Relaxed structures: SiAs2

One point defect at a time was put into SiAs2: Si vacancy; Si interstitial; C interstitial. The perfect cell has 24 atoms. Its lattice was held, and the atoms relaxed.

SiAs2 (Pa-3), relaxed in PBE (GPAW):
{"group": "Pa-3", "cell": {"a": 6.11}, "sites": [["As", "8c", 0.1157, 0.1157, 0.1157], ["Si", "4b", 0, 0, 0.5]]}

A neutral Si vacancy in SiAs2 (Pa-3), 24-atom cell, relaxed in PBE (GPAW):
{"group": "R-3", "cell": {"a": 8.64, "c": 21.164}, "sites": [["As", "6c", 0, 0, 0.1912], ["As", "6c", 0, 0, 0.3064], ["As", "18f", 0.008, 0.7627, 0.0597], ["As", "18f", 0.0205, 0.7622, 0.565], ["Si", "3b", 0, 0, 0.5], ["Si", "9d", 0, 0.5, 0.5], ["Si", "9e", 0, 0.5, 0]]}

A neutral Si interstitial in SiAs2 (Pa-3), 24-atom cell, relaxed in PBE (GPAW):
{"group": "R3", "cell": {"a": 8.64, "c": 21.164}, "sites": [["As", "3a", 0, 0, 0.192], ["As", "3a", 0, 0, 0.3093], ["As", "3a", 0, 0, 0.6942], ["As", "3a", 0, 0, 0.8115], ["As", "9b", 0.0034, 0.7514, 0.5652], ["As", "9b", 0.0185, 0.7402, 0.0722], ["As", "9b", 0.0737, 0.3885, 0.598], ["As", "9b", 0.0847, 0.4146, 0.105], ["Si", "3a", 0, 0, 0.0544], ["Si", "3a", 0, 0, 0.5018], ["Si", "3a", 0, 0, 0.9493], ["Si", "9b", 0, 0.5, 0.5018], ["Si", "9b", 0, 0.5, 0.0018]]}

A neutral C interstitial in SiAs2 (Pa-3), 24-atom cell, relaxed in PBE (GPAW):
{"group": "R3", "cell": {"a": 8.64, "c": 21.164}, "sites": [["As", "3a", 0, 0, 0.1976], ["As", "3a", 0, 0, 0.312], ["As", "3a", 0, 0, 0.6918], ["As", "3a", 0, 0, 0.8077], ["As", "9b", 0.0069, 0.7533, 0.5628], ["As", "9b", 0.0144, 0.7733, 0.0699], ["As", "9b", 0.0787, 0.3939, 0.6004], ["As", "9b", 0.0841, 0.4127, 0.1042], ["C", "3a", 0, 0, 0.0513], ["Si", "3a", 0, 0, 0.4991], ["Si", "3a", 0, 0, 0.9643], ["Si", "9b", 0.1595, 0.8243, 0.334], ["Si", "9b", 0.1642, 0.3346, 0.8353]]}
